Relaxed structures: MnAl

The amount of Ni in MnAl was varied, by putting it in place of one Mn atom in cells of 32, 16 and 8 atoms. In each cell the atoms and the lattice relaxed.

Ni substituting for Mn in MnAl (P4/mmm), 6.25% Ni, spin-polarized, relaxed in PBEsol (our DFT code):
{"group": "I4/mmm", "cell": {"a": 7.737, "c": 13.529}, "sites": [["Al", "16n", 0, 0.2488, 0.1234], ["Al", "16n", 0, 0.2508, 0.3749], ["Mn", "2b", 0, 0, 0.5], ["Mn", "4c", 0, 0.5, 0], ["Mn", "4d", 0, 0.5, 0.25], ["Mn", "4e", 0, 0, 0.2507], ["Mn", "8f", 0.25, 0.25, 0.25], ["Mn", "8h", 0.2483, 0.2483, 0.5], ["Ni", "2a", 0, 0, 0]]}

Ni substituting for Mn in MnAl (P4/mmm), 6.25% Ni, spin-polarized, relaxed in HSE06 (our DFT code) (doubtful):
{"group": "I4/mmm", "cell": {"a": 8.005, "c": 14.943}, "sites": [["Al", "16n", 0, 0.2446, 0.1206], ["Al", "16n", 0, 0.2513, 0.3752], ["Mn", "2b", 0, 0, 0.5], ["Mn", "4c", 0, 0.5, 0], ["Mn", "4d", 0, 0.5, 0.25], ["Mn", "4e", 0, 0, 0.2486], ["Mn", "8f", 0.25, 0.25, 0.25], ["Mn", "8h", 0.2491, 0.2491, 0.5], ["Ni", "2a", 0, 0, 0]]}

Ni substituting for Mn in MnAl (P4/mmm), 12.5% Ni, spin-polarized, relaxed in PBEsol (our DFT code):
{"group": "I4/mmm", "cell": {"a": 7.797, "c": 6.607}, "sites": [["Al", "16n", 0, 0.2497, 0.2424], ["Mn", "2b", 0, 0, 0.5], ["Mn", "4c", 0, 0.5, 0], ["Mn", "8h", 0.2436, 0.2436, 0.5], ["Ni", "2a", 0, 0, 0]]}

Ni substituting for Mn in MnAl (P4/mmm), 25% Ni, spin-polarized, relaxed in PBEsol (our DFT code):
{"group": "Im-3m", "cell": {"a": 5.787}, "sites": [["Al", "8c", 0.25, 0.25, 0.25], ["Mn", "6b", 0, 0, 0.5], ["Ni", "2a", 0, 0, 0]]}

Ni substituting for Mn in MnAl (P4/mmm), 25% Ni, spin-polarized, relaxed in LDA (VASP):
{"group": "Im-3m", "cell": {"a": 5.732}, "sites": [["Al", "8c", 0.25, 0.25, 0.25], ["Mn", "6b", 0, 0, 0.5], ["Ni", "2a", 0, 0, 0]]}

Ni substituting for Mn in MnAl (P4/mmm), 25% Ni, spin-polarized, relaxed in OFR2 (VASP):
{"group": "Im-3m", "cell": {"a": 5.788}, "sites": [["Al", "8c", 0.25, 0.25, 0.25], ["Mn", "6b", 0, 0, 0.5], ["Ni", "2a", 0, 0, 0]]}

Ni substituting for Mn in MnAl (P4/mmm), 25% Ni, spin-polarized, relaxed in HSE06 (our DFT code) (doubtful):
{"group": "Im-3m", "cell": {"a": 6.063}, "sites": [["Al", "8c", 0.25, 0.25, 0.25], ["Mn", "6b", 0, 0, 0.5], ["Ni", "2a", 0, 0, 0]]}
